Relaxed structures from a DFT study of a vacancy on Al's site in Al2O3 (R-3c)

They can include metastable forms, forms that only their symmetry keeps from distorting, and reference structures, such as a clean host or a free molecule. Many lattices were held, and may come from another functional.

A supercell with the defect (31 Al and 48 O atoms, charge -3), relaxed in r2SCAN:
79
Lattice="-4.7539 -8.2341 0 -9.5079 0 0 -4.7539 -2.7447 -8.6536" pbc="T T T"
Al -9.493 -8.268 -8.373
Al -14.258 -8.23 -8.404
Al -11.919 -4.104 -8.373
Al -7.1 -4.084 -8.372
O -13.385 -9.584 -7.58
O -8.491 -9.496 -7.617
O -15.867 -8.309 -7.58
O -11.147 -8.329 -7.565
O -13.523 -6.797 -7.58
O -8.766 -6.733 -7.562
O -10.955 -5.501 -7.562
O -6.219 -5.487 -7.565
O -13.483 -4.359 -7.616
O -8.791 -4.221 -7.561
O -11.146 -2.639 -7.565
O -6.538 -2.602 -7.616
Al -11.913 -6.876 -6.721
Al -7.096 -6.878 -6.721
Al -9.503 -2.705 -6.721
Al -16.791 -9.689 -6.268
Al -11.73 -9.694 -6.268
Al -14.255 -5.309 -6.269
Al -9.504 -5.486 -6.249
O -15.007 -9.718 -5.405
O -12.597 -8.138 -5.406
O -7.852 -8.114 -5.395
O -15.17 -6.84 -5.405
O -10.422 -6.847 -5.39
O -12.605 -5.606 -5.394
O -7.867 -5.602 -5.39
O -10.224 -4.012 -5.39
O -8.056 -2.741 -5.394
O -10.268 -9.631 -5.282
O -5.533 -4.077 -5.281
O -12.711 -2.753 -5.281
Al -14.258 -8.231 -4.599
Al -9.501 -8.227 -4.543
Al -11.879 -4.119 -4.543
Al -7.133 -4.114 -4.543
Al -4.75 -2.742 -4.292
Al -11.889 -6.866 -4.091
Al -7.116 -6.861 -4.091
Al -9.507 -2.731 -4.091
O -10.976 -8.197 -3.191
O -6.205 -8.234 -3.243
O -13.534 -6.969 -3.242
O -8.777 -6.957 -3.244
O -11.142 -5.378 -3.244
O -6.421 -5.404 -3.191
O -8.593 -4.121 -3.244
O -3.821 -4.112 -3.229
O -11.116 -2.855 -3.19
O -6.401 -2.86 -3.228
O -8.774 -1.253 -3.243
O -4.028 -1.25 -3.229
Al -9.504 -5.486 -2.386
Al -4.74 -5.472 -2.394
Al -7.119 -1.385 -2.394
Al -2.39 -1.368 -2.394
Al -14.258 -8.231 -1.901
Al -9.518 -8.241 -1.923
Al -11.883 -4.097 -1.923
Al -7.111 -4.121 -1.923
O -12.605 -8.347 -1.082
O -7.876 -8.339 -1.116
O -10.242 -6.745 -1.083
O -5.478 -6.743 -1.083
O -12.788 -5.47 -1.116
O -8.045 -5.496 -1.082
O -10.225 -4.219 -1.083
O -5.472 -4.227 -1.064
O -7.848 -2.652 -1.117
O -3.104 -2.626 -1.064
O -10.43 -1.371 -1.082
O -5.674 -1.373 -1.063
Al -7.138 -6.887 -0.207
Al -11.901 -6.835 -0.207
Al -9.474 -2.736 -0.207
Al -4.75 -2.741 -0.222

A supercell with the defect (63 Al and 96 O atoms, charge -3), relaxed in r2SCAN:
159
Lattice="9.5079 -5.4894 -4.3268 0 10.9788 -4.3268 9.5079 5.4894 4.3268" pbc="T T T"
Al 9.509 2.934 -6.27
Al 7.294 6.766 -6.27
Al 11.72 6.768 -6.27
O 8.586 1.384 -5.412
O 11.165 2.627 -5.405
O 6.2 5.486 -5.405
O 13.524 6.744 -5.412
O 6.413 8.341 -5.412
O 11.158 8.356 -5.405
O 8.724 4.155 -5.276
O 11.055 5.478 -5.276
O 8.743 6.835 -5.276
Al 9.501 0.008 -4.583
Al 4.764 8.236 -4.583
Al 14.258 8.225 -4.583
Al 7.124 4.117 -4.547
Al 11.888 4.112 -4.547
Al 9.51 8.24 -4.547
Al 9.508 5.489 -4.291
Al 9.515 -2.783 -4.051
Al 7.139 1.374 -4.088
Al 11.878 1.374 -4.101
Al 4.758 5.495 -4.101
Al 14.256 5.496 -4.088
Al 2.34 9.62 -4.051
Al 7.128 9.599 -4.088
Al 11.887 9.6 -4.101
Al 16.668 9.632 -4.051
O 10.528 -4.001 -3.298
O 10.233 -1.24 -3.254
O 12.802 -0.002 -3.253
O 3.105 5.383 -3.253
O 3.317 8.226 -3.254
O 0.779 9.351 -3.298
O 14.973 9.482 -3.254
O 12.617 11.088 -3.253
O 17.216 11.118 -3.298
O 7.86 -2.844 -3.248
O 5.48 -1.252 -3.247
O 8.043 -0.005 -3.241
O 5.48 1.261 -3.244
O 10.232 1.269 -3.246
O 7.827 2.825 -3.187
O 12.621 2.845 -3.243
O 5.661 4.116 -3.243
O 10.441 4.113 -3.219
O 15.184 4.115 -3.244
O 7.849 5.369 -3.219
O 12.655 5.366 -3.187
O 5.491 6.973 -3.246
O 10.233 6.986 -3.219
O 14.999 6.968 -3.241
O 12.801 8.227 -3.246
O 17.548 8.229 -3.248
O 8.041 8.277 -3.187
O 5.482 9.505 -3.241
O 10.242 9.508 -3.243
O 3.115 11.083 -3.248
O 7.86 11.092 -3.244
Al 7.128 -1.402 -2.392
Al 11.884 -1.411 -2.418
Al 4.752 2.745 -2.402
Al 14.262 2.743 -2.402
Al 9.505 2.762 -2.418
Al 2.343 6.882 -2.418
Al 7.148 6.856 -2.418
Al 11.871 6.85 -2.418
Al 16.666 6.874 -2.392
Al 4.729 10.996 -2.392
Al 9.509 10.98 -2.402
Al 14.296 10.998 -2.418
Al 4.75 0.001 -1.922
Al 9.509 0 -1.935
Al 14.251 -0.003 -1.938
Al 2.379 4.128 -1.938
Al 7.139 4.125 -1.926
Al 11.873 4.12 -1.926
Al 16.64 4.113 -1.921
Al 4.753 8.233 -1.935
Al 9.511 8.223 -1.926
Al 14.261 8.236 -1.935
Al 11.893 12.343 -1.938
Al 7.133 12.354 -1.921
O 3.84 -1.374 -1.09
O 8.59 -1.351 -1.067
O 13.342 -1.369 -1.083
O 6.398 -0.105 -1.08
O 11.159 -0.108 -1.089
O 15.885 -0.112 -1.131
O 4.025 1.487 -1.089
O 8.783 1.482 -1.076
O 13.52 1.484 -1.104
O 6.209 2.748 -1.074
O 10.964 2.742 -1.076
O 15.715 2.743 -1.089
O 1.468 2.767 -1.131
O 4.032 4.017 -1.104
O 8.78 4.005 -1.065
O 13.531 4.003 -1.074
O 18.285 4.012 -1.09
O 1.651 5.598 -1.083
O 6.4 5.601 -1.076
O 11.157 5.601 -1.065
O 15.908 5.594 -1.08
O 3.835 6.858 -1.089
O 8.586 6.862 -1.065
O 13.341 6.866 -1.076
O 6.399 8.121 -1.076
O 11.158 8.125 -1.076
O 15.89 8.115 -1.067
O 4.043 9.704 -1.067
O 8.783 9.717 -1.074
O 13.529 9.718 -1.089
O 6.217 10.98 -1.08
O 10.97 10.967 -1.104
O 8.783 12.238 -1.089
O 13.53 12.239 -1.083
O 6.398 13.83 -1.09
O 11.17 13.813 -1.131
Al 16.62 1.342 -0.214
Al 2.36 1.403 -0.214
Al 7.134 1.371 -0.238
Al 11.885 1.369 -0.247
Al 4.75 5.491 -0.247
Al 9.508 5.489 -0.222
Al 14.261 5.494 -0.238
Al 7.127 9.604 -0.238
Al 11.887 9.609 -0.247
Al 9.543 13.723 -0.214
Al 4.765 2.747 0.237
Al 9.509 2.746 0.237
Al 14.254 2.754 0.237
Al 7.131 6.86 0.237
Al 11.883 6.863 0.237
Al 9.504 10.968 0.237
O 5.683 1.37 1.079
O 10.425 1.364 1.069
O 15.12 1.408 1.063
O 7.859 2.635 1.08
O 12.604 2.638 1.064
O 3.167 2.67 1.063
O 5.49 4.234 1.064
O 10.235 4.227 1.082
O 8.051 5.491 1.082
O 12.804 5.489 1.08
O 10.237 6.75 1.082
O 5.476 6.757 1.069
O 7.86 8.345 1.08
O 12.621 8.347 1.069
O 10.429 9.597 1.064
O 7.852 10.862 1.079
O 10.236 12.391 1.063
Al 7.129 4.123 1.941
Al 11.88 4.112 1.941
Al 9.514 8.233 1.941
Al 9.508 5.489 2.446
O 8.581 4.105 3.233
O 11.17 5.379 3.233
O 8.772 6.984 3.233

A supercell with the defect (31 Al and 48 O atoms, charge -3), relaxed in HSE06:
79
Lattice="-4.7509 -8.2288 0 -9.5018 0 0 -4.7509 -2.7429 -8.6486" pbc="T T T"
Al -9.49 -8.265 -8.376
Al -14.253 -8.228 -8.406
Al -11.915 -4.106 -8.376
Al -7.101 -4.085 -8.376
O -13.381 -9.581 -7.585
O -8.487 -9.491 -7.623
O -15.86 -8.307 -7.585
O -11.143 -8.327 -7.569
O -13.519 -6.796 -7.584
O -8.765 -6.732 -7.566
O -10.952 -5.501 -7.566
O -6.219 -5.486 -7.569
O -13.479 -4.362 -7.623
O -8.79 -4.222 -7.566
O -11.144 -2.641 -7.569
O -6.541 -2.602 -7.623
Al -11.91 -6.875 -6.727
Al -7.095 -6.877 -6.727
Al -9.501 -2.706 -6.727
Al -16.785 -9.686 -6.274
Al -11.726 -9.691 -6.273
Al -9.502 -5.486 -6.253
Al -14.25 -5.309 -6.274
O -15.001 -9.716 -5.411
O -12.593 -8.135 -5.411
O -7.851 -8.112 -5.401
O -15.165 -6.838 -5.411
O -10.42 -6.845 -5.396
O -12.601 -5.605 -5.4
O -7.866 -5.603 -5.396
O -10.221 -4.012 -5.396
O -8.055 -2.743 -5.4
O -10.265 -9.628 -5.288
O -5.534 -4.078 -5.287
O -12.707 -2.754 -5.287
Al -14.253 -8.229 -4.607
Al -9.5 -8.224 -4.55
Al -11.875 -4.119 -4.55
Al -7.132 -4.115 -4.55
Al -4.752 -2.743 -4.299
Al -11.886 -6.865 -4.097
Al -7.116 -6.86 -4.097
Al -9.505 -2.732 -4.097
O -6.204 -8.232 -3.25
O -8.776 -6.956 -3.251
O -11.139 -5.377 -3.252
O -8.591 -4.122 -3.252
O -8.773 -1.255 -3.25
O -10.973 -8.195 -3.198
O -13.529 -6.968 -3.25
O -6.42 -5.404 -3.198
O -3.822 -4.112 -3.235
O -11.113 -2.856 -3.197
O -6.402 -2.862 -3.235
O -4.03 -1.251 -3.235
Al -9.502 -5.486 -2.395
Al -4.741 -5.471 -2.403
Al -7.119 -1.388 -2.403
Al -2.394 -1.37 -2.403
Al -14.253 -8.229 -1.908
Al -9.516 -8.239 -1.93
Al -11.88 -4.097 -1.93
Al -7.11 -4.122 -1.93
O -12.602 -8.345 -1.091
O -7.876 -8.337 -1.125
O -10.24 -6.744 -1.092
O -5.478 -6.742 -1.092
O -12.783 -5.469 -1.125
O -8.045 -5.496 -1.091
O -10.222 -4.22 -1.091
O -5.473 -4.228 -1.072
O -7.847 -2.654 -1.126
O -3.106 -2.627 -1.072
O -10.428 -1.372 -1.091
O -5.675 -1.376 -1.071
Al -7.138 -6.886 -0.218
Al -11.897 -6.833 -0.218
Al -9.471 -2.738 -0.218
Al -4.751 -2.743 -0.231

A supercell with the defect (31 Al and 48 O atoms, charge -3), relaxed in PBEsol:
79
Lattice="-4.7727 -8.2666 0 -9.5455 0 0 -4.7727 -2.7555 -8.6721" pbc="T T T"
Al -14.319 -8.266 -8.427
Al -9.533 -8.304 -8.397
Al -11.972 -4.125 -8.397
Al -7.132 -4.102 -8.397
O -13.438 -9.624 -7.602
O -8.529 -9.542 -7.641
O -11.196 -8.365 -7.592
O -15.935 -8.349 -7.602
O -13.584 -6.823 -7.602
O -8.806 -6.762 -7.588
O -11.001 -5.525 -7.588
O -6.247 -5.513 -7.592
O -13.545 -4.376 -7.64
O -8.83 -4.242 -7.587
O -11.194 -2.651 -7.592
O -6.564 -2.613 -7.641
Al -11.964 -6.905 -6.747
Al -7.129 -6.908 -6.747
Al -9.544 -2.72 -6.747
Al -16.858 -9.728 -6.289
Al -11.784 -9.733 -6.289
Al -9.546 -5.511 -6.269
Al -14.315 -5.337 -6.289
O -15.072 -9.762 -5.426
O -12.649 -8.174 -5.427
O -7.886 -8.148 -5.415
O -15.235 -6.868 -5.426
O -10.47 -6.877 -5.411
O -12.658 -5.634 -5.415
O -7.901 -5.63 -5.411
O -10.267 -4.03 -5.412
O -8.094 -2.755 -5.414
O -10.311 -9.675 -5.305
O -5.559 -4.095 -5.304
O -12.768 -2.767 -5.304
Al -14.319 -8.267 -4.622
Al -9.544 -8.262 -4.564
Al -11.929 -4.138 -4.564
Al -7.165 -4.134 -4.564
Al -4.774 -2.756 -4.309
Al -11.94 -6.897 -4.106
Al -7.149 -6.892 -4.106
Al -9.549 -2.744 -4.106
O -6.231 -8.271 -3.259
O -13.593 -7.001 -3.259
O -8.817 -6.989 -3.259
O -11.192 -5.401 -3.26
O -8.629 -4.14 -3.26
O -8.814 -1.258 -3.259
O -11.022 -8.231 -3.206
O -6.453 -5.427 -3.206
O -3.839 -4.129 -3.245
O -11.163 -2.872 -3.205
O -6.429 -2.876 -3.245
O -4.051 -1.258 -3.245
Al -9.546 -5.511 -2.402
Al -4.764 -5.496 -2.412
Al -7.151 -1.393 -2.412
Al -2.405 -1.377 -2.412
Al -14.319 -8.267 -1.912
Al -9.56 -8.277 -1.933
Al -11.934 -4.116 -1.933
Al -7.144 -4.14 -1.933
O -12.658 -8.385 -1.095
O -7.91 -8.377 -1.127
O -10.286 -6.774 -1.093
O -5.503 -6.771 -1.096
O -12.844 -5.495 -1.127
O -8.084 -5.521 -1.093
O -10.268 -4.241 -1.093
O -5.497 -4.249 -1.075
O -7.883 -2.664 -1.128
O -3.12 -2.638 -1.076
O -10.477 -1.38 -1.095
O -5.703 -1.382 -1.075
Al -11.952 -6.866 -0.22
Al -7.169 -6.917 -0.22
Al -4.773 -2.756 -0.235
Al -9.516 -2.749 -0.22
